Relaxed structures from a DFT study of Ag on Cd's site in CdS (P63mc)

They can include metastable forms and reference structures, such as a clean host or a free molecule. Learned potentials proposed many of the starting structures, and made any amorphous part.

A periodic cell (AgCd23S24, charge +3), relaxed in HSE06:
48
Lattice="8.2872 0 -6.7361 -4.1436 7.1769 -6.7361 4.1436 7.1769 6.7361" pbc="T T T"
Cd 1.907 8.263 -10.028
S 4.086 4.786 -7.615
S 2.085 8.361 -7.575
S 6.149 8.35 -7.633
Cd 8.218 9.525 -6.83
Cd 2.023 5.992 -6.736
Cd 6.073 6 -6.705
Cd 0.056 9.538 -6.702
Cd 4.126 9.56 -6.735
Cd 3.711 2.6 -6.611
Cd 6.177 12.693 -6.603
S 7.46 2.143 -5.959
S -2.146 5.925 -4.257
S 8.223 9.56 -4.267
S 4.126 2.386 -4.202
S 2.075 5.997 -4.218
S 6.134 5.981 -4.218
S -0.02 9.533 -4.199
S 4.121 9.566 -4.223
S 6.181 13.127 -4.194
S 8.246 2.414 -4.134
Cd -0.021 4.841 -3.53
Cd 8.216 4.958 -3.383
Cd -1.985 8.24 -3.397
Cd 2.077 8.373 -3.359
Cd 6.166 8.367 -3.418
Cd 8.258 11.916 -3.389
Cd 4.098 4.784 -3.349
Cd 4.108 11.913 -3.343
S -0.089 4.975 -0.954
S 2.218 1.039 -0.903
S 8.222 4.77 -0.886
S 6.202 8.287 -0.882
S -0.045 11.925 -0.91
Ag 0.803 2.86 -0.751
S 4.084 4.722 -0.836
S 2.067 8.388 -0.807
S 4.134 11.941 -0.829
Cd 2.074 5.995 -0.063
Cd 4.172 9.556 -0.06
Cd 6.147 5.92 0.003
Cd 2.014 13.013 -0.016
S 2.052 5.934 2.486
S 6.203 5.907 2.505
S 4.203 9.576 2.531
Cd 2.069 8.385 2.682
Cd 4.131 4.75 3.3
Cd 6.234 8.259 3.284

A periodic cell (AgCd23S24, charge +1), relaxed in HSE06:
48
Lattice="8.2872 0 -6.7361 -4.1436 7.1769 -6.7361 4.1436 7.1769 6.7361" pbc="T T T"
Cd 6.194 8.317 -10.047
S 4.122 4.805 -7.575
S 2.092 8.414 -7.604
S 6.196 8.354 -7.517
Cd 2.048 6.048 -6.759
Cd 4.185 9.648 -6.772
Cd 6.204 5.968 -6.697
Cd 6.379 13.054 -6.747
Cd 8.323 9.365 -6.633
Cd 0.371 9.814 -6.569
Cd 3.681 2.662 -6.475
Ag 8.369 3.049 -6.283
S -2.099 5.988 -4.265
S 2.119 5.981 -4.249
S 6.223 5.965 -4.173
S -0.007 9.488 -4.183
S 4.161 9.593 -4.221
S 6.262 13.144 -4.222
S 4.058 2.326 -4.065
S 8.396 9.49 -4.099
S 8.305 2.43 -3.969
Cd 0.004 4.845 -3.46
Cd 6.242 1.172 -3.427
Cd 4.155 4.783 -3.372
Cd 2.12 8.351 -3.381
Cd 6.231 8.378 -3.433
Cd -0.02 11.89 -3.361
Cd 8.322 11.915 -3.392
Cd 4.158 11.996 -3.435
Cd 8.305 4.839 -3.274
S 1.049 0.959 -0.973
S -0.025 4.977 -0.964
S 11.371 8.128 -0.991
S 2.112 8.338 -0.865
S 6.194 8.403 -0.88
S -0.006 11.686 -0.857
S 4.097 12.097 -0.897
S 4.144 4.83 -0.842
S 8.317 4.913 -0.748
Cd 4.095 9.673 -0.168
Cd 2.041 5.965 0.012
Cd 6.201 6.053 0.021
Cd 1.917 13.039 -0.044
S 4.175 9.678 2.354
S 6.171 5.945 2.535
S 2.094 5.951 2.536
Cd 2.27 8.347 3.278
Cd 6.032 8.324 3.321

A periodic cell (AgCd23S24, charge +3), relaxed in DD-RSH-CAM:
48
Lattice="8.2872 0 -6.7361 -4.1436 7.1769 -6.7361 4.1436 7.1769 6.7361" pbc="T T T"
Cd 1.909 8.263 -10.027
S 4.085 4.786 -7.616
S 2.087 8.362 -7.574
S 6.146 8.352 -7.636
Cd 8.216 9.526 -6.831
Cd 2.025 5.994 -6.735
Cd 6.068 6.003 -6.704
Cd 0.057 9.534 -6.702
Cd 4.125 9.56 -6.733
Cd 3.725 2.593 -6.616
Cd 6.176 12.708 -6.608
S 7.462 2.15 -5.959
S -2.149 5.924 -4.257
S 8.221 9.56 -4.268
S 4.131 2.384 -4.204
S 2.076 5.998 -4.216
S 6.132 5.981 -4.217
S -0.02 9.532 -4.198
S 4.12 9.567 -4.221
S 6.18 13.13 -4.195
S 8.246 2.416 -4.145
Cd -0.022 4.843 -3.53
Cd 8.214 4.959 -3.385
Cd -1.987 8.239 -3.4
Cd 2.077 8.373 -3.355
Cd 6.165 8.367 -3.417
Cd 8.256 11.916 -3.389
Cd 4.097 4.783 -3.348
Cd 4.109 11.914 -3.342
S -0.096 4.973 -0.95
S 2.215 1.034 -0.898
S 8.222 4.769 -0.888
S 6.204 8.286 -0.882
S -0.047 11.925 -0.911
Ag 0.807 2.863 -0.757
S 4.079 4.717 -0.834
S 2.067 8.39 -0.8
S 4.136 11.94 -0.826
Cd 2.071 5.995 -0.063
Cd 4.175 9.556 -0.056
Cd 6.146 5.917 0
Cd 2.013 13.01 -0.016
S 2.052 5.932 2.485
S 6.204 5.905 2.503
S 4.208 9.577 2.536
Cd 2.07 8.385 2.681
Cd 4.132 4.749 3.299
Cd 6.238 8.257 3.286

A periodic cell (AgCd23S24, charge +2, net moment 1 μB), relaxed in DD-RSH-CAM:
48
Lattice="8.2872 0 -6.7361 -4.1436 7.1769 -6.7361 4.1436 7.1769 6.7361" pbc="T T T"
Cd 4.172 4.757 -10.078
Cd 6.23 8.348 -10.011
S 2.127 8.4 -7.615
S 4.168 4.807 -7.548
S 6.218 8.342 -7.504
Cd 2.093 6.049 -6.748
Cd 6.261 5.957 -6.698
Cd 8.317 9.411 -6.665
Cd 4.2 9.604 -6.738
Cd 0.458 9.836 -6.57
Cd 6.302 12.915 -6.637
Cd 3.714 2.661 -6.467
Ag 8.538 3.045 -6.287
S -2.101 6.012 -4.201
S 2.14 6.003 -4.238
S 6.249 5.963 -4.177
S 0.001 9.516 -4.189
S 4.157 9.609 -4.195
S 6.25 13.151 -4.162
S 8.328 9.546 -4.137
S 4.083 2.365 -4.041
S 8.332 2.411 -3.998
Cd 0.031 4.879 -3.479
Cd 6.249 1.187 -3.42
Cd 4.176 4.826 -3.352
Cd 2.115 8.368 -3.371
Cd 6.217 8.363 -3.429
Cd -0.037 11.91 -3.384
Cd 4.14 11.998 -3.396
Cd 8.29 4.82 -3.248
S 11.235 7.98 -1.134
S 0.773 0.959 -0.977
S 0.034 4.942 -0.978
S 2.119 8.382 -0.853
S 6.222 8.406 -0.87
S -0.016 11.746 -0.865
S 4.108 12.139 -0.864
S 4.163 4.849 -0.824
S 8.27 4.868 -0.729
Cd 4.133 9.695 -0.198
Cd 2.072 6.016 -0.009
Cd 6.199 6.077 0.074
Cd 1.933 12.944 0.077
S 4.143 9.713 2.34
S 2.062 5.946 2.527
S 6.167 6.002 2.606
Cd 2.18 8.381 3.076
Cd 6.042 8.41 3.224

A periodic cell (AgCd23S24, charge +1, net moment 2 μB), relaxed in DD-RSH-CAM:
48
Lattice="8.2872 0 -6.7361 -4.1436 7.1769 -6.7361 4.1436 7.1769 6.7361" pbc="T T T"
S 4.133 4.786 -7.577
S 2.066 8.384 -7.575
S 6.193 8.394 -7.605
Cd 4.151 2.409 -6.726
Cd 2.061 5.975 -6.739
Cd 6.173 6.01 -6.731
Cd 4.134 9.585 -6.714
Cd 6.245 13.135 -6.738
S 4.142 2.397 -4.195
S 8.27 2.434 -4.242
S -2.06 5.972 -4.19
S 2.052 5.979 -4.193
S 6.206 5.993 -4.203
S 0.005 9.565 -4.219
S 4.147 9.574 -4.192
S 8.299 9.563 -4.197
S 6.224 13.171 -4.212
Cd 6.198 1.198 -3.371
Cd 0.003 4.759 -3.356
Cd 4.137 4.795 -3.383
Cd 8.281 4.827 -3.365
Cd -2.06 8.372 -3.406
Cd 2.077 8.375 -3.375
Cd 6.218 8.382 -3.373
Cd 0.013 11.953 -3.384
Cd 4.147 11.971 -3.383
Cd 8.284 11.962 -3.38
S 2.026 1.152 -0.84
S -0.043 4.766 -0.778
S 4.123 4.77 -0.845
S 8.289 4.801 -0.837
S 2.07 8.352 -0.837
S 6.252 8.359 -0.838
S 10.411 8.391 -0.831
S 0.008 11.944 -0.844
S 4.155 11.946 -0.849
Ag 0.023 2.39 -0.01
Cd 4.109 2.382 -0.015
Cd 2.07 5.975 0.011
Cd 6.192 5.97 -0.007
Cd 0.004 9.56 -0.007
Cd 4.16 9.555 -0.027
Cd 2.089 13.117 -0.007
S 2.079 5.988 2.546
S 6.217 5.973 2.522
S 4.167 9.569 2.51
Cd 2.105 8.389 3.327
Cd 6.22 8.352 3.353

A periodic cell (AgCd23S24, charge -1), relaxed in DD-RSH-CAM:
48
Lattice="8.2872 0 -6.7361 -4.1436 7.1769 -6.7361 4.1436 7.1769 6.7361" pbc="T T T"
Cd 4.164 4.81 -10.105
Cd 6.204 8.399 -10.094
S 4.139 4.79 -7.565
S 2.068 8.374 -7.548
S 6.214 8.377 -7.545
Cd -2.079 6.022 -6.754
Ag 8.279 2.395 -6.698
Cd 2.066 5.976 -6.742
Cd 6.243 5.965 -6.742
Cd 4.139 9.574 -6.742
S 4.153 2.402 -4.205
S -2.056 6.001 -4.207
S 2.09 5.991 -4.204
S 6.231 6.001 -4.19
S 0.014 9.582 -4.19
S 4.156 9.589 -4.196
S 8.304 9.593 -4.204
S 6.224 13.175 -4.19
S 8.299 2.411 -4.141
Cd 6.248 1.23 -3.361
Cd 4.165 4.789 -3.371
Cd 8.309 4.779 -3.357
Cd 2.085 8.383 -3.375
Cd 6.237 8.392 -3.376
Cd 4.151 11.987 -3.373
Cd 2.082 1.222 -3.335
Cd 0.008 4.803 -3.341
Cd 10.376 8.386 -3.337
S 2.08 1.198 -0.838
S -0.006 4.806 -0.843
S 4.141 4.788 -0.829
S 8.28 4.794 -0.809
S 2.074 8.38 -0.837
S 6.202 8.383 -0.838
S 10.335 8.369 -0.84
S -0.008 11.966 -0.83
S 4.135 11.962 -0.835
Cd 4.111 2.376 -0.007
Cd 2.035 5.967 -0.021
Cd 6.203 5.992 -0.005
Cd 10.352 6.022 -0.006
Cd 0.003 9.576 -0.008
Cd 4.136 9.575 0.004
Cd 8.306 9.552 -0.017
S 2.081 6.003 2.528
S 6.22 6.001 2.533
S 4.153 9.589 2.525
Cd 4.146 4.802 3.364

A periodic cell (AgCd23S24, net moment 1 μB), relaxed in DD-RSH-CAM:
48
Lattice="8.2872 0 -6.7361 -4.1436 7.1769 -6.7361 4.1436 7.1769 6.7361" pbc="T T T"
Cd 4.16 4.811 -10.103
Cd 2.118 8.414 -10.075
Cd 6.203 8.39 -10.082
S 4.127 4.805 -7.562
S 2.039 8.401 -7.536
S 6.196 8.394 -7.541
Cd 4.186 2.424 -6.725
Ag 8.291 2.393 -6.715
Cd 2.051 5.994 -6.729
Cd 6.194 6.005 -6.716
Cd 4.126 9.608 -6.732
Cd 6.262 13.177 -6.726
S 4.169 2.397 -4.193
S 8.309 2.426 -4.171
S -2.062 6.001 -4.199
S 2.074 5.991 -4.192
S 6.216 5.998 -4.175
S -0.001 9.571 -4.194
S 4.153 9.591 -4.19
S 8.311 9.59 -4.192
S 6.236 13.199 -4.194
Cd 2.086 1.202 -3.369
Cd 4.146 4.793 -3.367
Cd 8.291 4.792 -3.351
Cd 2.079 8.385 -3.37
Cd 6.233 8.395 -3.376
Cd 4.158 11.994 -3.387
Cd -0.001 4.804 -3.344
S 10.44 8.413 -0.867
S 2.002 1.151 -0.845
S -0.073 4.769 -0.825
S 4.109 4.772 -0.823
S 8.3 4.84 -0.806
S 2.081 8.35 -0.826
S 6.271 8.373 -0.834
S 0.005 11.944 -0.838
S 4.147 11.954 -0.849
Cd 4.064 2.372 0.006
Cd 2.012 5.944 -0.001
Cd 6.183 5.977 -0.005
Cd 0.007 9.555 0.001
Cd 4.171 9.557 -0.034
Cd 2.078 13.132 0.002
S 2.073 6 2.542
S 6.213 5.989 2.528
S 4.186 9.602 2.501
Cd 2.127 8.407 3.308
Cd 4.146 4.788 3.357

A periodic cell (AgCd23S24, charge +1), relaxed in DD-RSH-CAM:
48
Lattice="8.2872 0 -6.7361 -4.1436 7.1769 -6.7361 4.1436 7.1769 6.7361" pbc="T T T"
Cd 6.196 8.316 -10.044
S 4.122 4.804 -7.575
S 2.09 8.416 -7.604
S 6.196 8.355 -7.514
Cd 2.049 6.05 -6.761
Cd 4.184 9.649 -6.775
Cd 6.202 5.971 -6.699
Cd 6.381 13.054 -6.745
Cd 8.323 9.363 -6.63
Cd 0.357 9.806 -6.575
Cd 3.693 2.655 -6.478
Ag 8.37 3.05 -6.28
S -2.1 5.989 -4.267
S 2.122 5.98 -4.251
S 6.225 5.963 -4.173
S -0.009 9.487 -4.184
S 4.159 9.593 -4.223
S 6.263 13.143 -4.221
S 4.059 2.325 -4.062
S 8.397 9.489 -4.096
S 8.305 2.431 -3.953
Cd 0.004 4.847 -3.464
Cd 6.241 1.171 -3.424
Cd 4.155 4.782 -3.371
Cd 2.119 8.35 -3.382
Cd 6.23 8.377 -3.435
Cd -0.021 11.888 -3.36
Cd 8.322 11.915 -3.392
Cd 4.157 11.996 -3.436
Cd 8.305 4.84 -3.267
S 1.045 0.955 -0.975
S -0.026 4.986 -0.969
S 11.376 8.127 -0.993
S 2.112 8.339 -0.866
S 6.196 8.405 -0.882
S -0.007 11.683 -0.855
S 4.098 12.1 -0.899
S 4.143 4.829 -0.84
S 8.316 4.917 -0.741
Cd 4.095 9.675 -0.173
Cd 2.042 5.969 0.01
Cd 6.199 6.057 0.021
Cd 1.916 13.037 -0.044
S 4.177 9.679 2.348
S 2.093 5.95 2.536
S 6.169 5.944 2.535
Cd 2.272 8.347 3.276
Cd 6.032 8.325 3.319

A periodic cell (AgCd23S24, charge +3, net moment 2 μB), relaxed in DD-RSH-CAM:
48
Lattice="8.2872 0 -6.7361 -4.1436 7.1769 -6.7361 4.1436 7.1769 6.7361" pbc="T T T"
Cd 1.756 8.195 -9.921
S 4.112 4.785 -7.619
S 6.145 8.396 -7.624
S 2.048 8.334 -7.5
Cd 2.044 5.957 -6.71
Cd 6.11 6.025 -6.745
Cd 4.094 9.543 -6.738
Cd 0.014 9.557 -6.7
Cd 3.725 2.589 -6.634
Cd 6.153 12.66 -6.611
S 7.463 1.973 -5.828
S -2.156 5.956 -4.268
S 8.216 9.571 -4.279
S 4.116 2.396 -4.219
S 2.077 5.989 -4.2
S 6.14 5.968 -4.248
S 0 9.568 -4.194
S 4.125 9.568 -4.231
S 6.176 13.125 -4.205
S 8.136 2.33 -4.025
Cd -0.035 4.844 -3.518
Cd 8.254 5.058 -3.394
Cd -1.888 8.231 -3.356
Cd 2.083 8.369 -3.372
Cd 6.166 8.357 -3.444
Cd 8.26 11.927 -3.392
Cd 4.102 4.781 -3.343
Cd 4.108 11.908 -3.342
S -0.084 5.012 -0.975
S 2.239 1.037 -0.932
S 8.211 4.744 -0.921
S 6.22 8.281 -0.909
S -0.036 11.961 -0.903
S 4.112 4.734 -0.839
S 2.07 8.403 -0.819
S 4.156 11.934 -0.834
Ag 0.743 2.829 -0.716
Cd 2.077 5.993 -0.118
Cd 4.186 9.548 -0.086
Cd -0.049 9.555 -0.106
Cd 6.161 5.926 0.002
Cd 2.05 13.042 -0.031
S 2.084 5.943 2.446
S 6.223 5.929 2.499
S 4.196 9.595 2.494
Cd 2.068 8.398 2.635
Cd 4.155 4.78 3.311
Cd 6.207 8.29 3.278

A periodic cell (AgCd23S24, charge +3, net moment 2 μB), relaxed in HSE06:
48
Lattice="8.2872 0 -6.7361 -4.1436 7.1769 -6.7361 4.1436 7.1769 6.7361" pbc="T T T"
Cd 1.75 8.191 -9.919
S 4.113 4.788 -7.618
S 6.146 8.39 -7.621
S 2.051 8.335 -7.498
Cd 2.042 5.955 -6.707
Cd 6.115 6.019 -6.745
Cd 4.096 9.548 -6.74
Cd 0.013 9.556 -6.7
Cd 3.719 2.592 -6.63
Cd 6.154 12.654 -6.606
S 7.464 1.968 -5.846
S -2.157 5.956 -4.268
S 8.215 9.572 -4.274
S 4.115 2.396 -4.216
S 2.077 5.989 -4.202
S 6.135 5.966 -4.245
S 0.002 9.569 -4.195
S 4.123 9.566 -4.235
S 6.173 13.121 -4.201
S 8.129 2.326 -4.036
Cd -0.035 4.845 -3.516
Cd 8.254 5.074 -3.389
Cd 2.085 8.368 -3.372
Cd 6.164 8.357 -3.443
Cd 8.258 11.928 -3.39
Cd 4.099 4.777 -3.339
Cd -1.875 8.224 -3.349
Cd 4.106 11.905 -3.341
S -0.076 5.012 -0.979
S 2.245 1.044 -0.942
S 8.207 4.749 -0.919
S 6.219 8.277 -0.911
S -0.033 11.964 -0.903
S 4.113 4.733 -0.838
S 2.071 8.408 -0.823
S 4.149 11.936 -0.834
Ag 0.747 2.831 -0.724
Cd 2.076 5.994 -0.121
Cd 4.189 9.55 -0.084
Cd -0.051 9.559 -0.103
Cd 6.155 5.924 0.003
Cd 2.049 13.054 -0.034
S 2.087 5.942 2.446
S 6.222 5.923 2.499
S 4.199 9.596 2.495
Cd 2.071 8.4 2.641
Cd 4.155 4.78 3.313
Cd 6.21 8.287 3.276
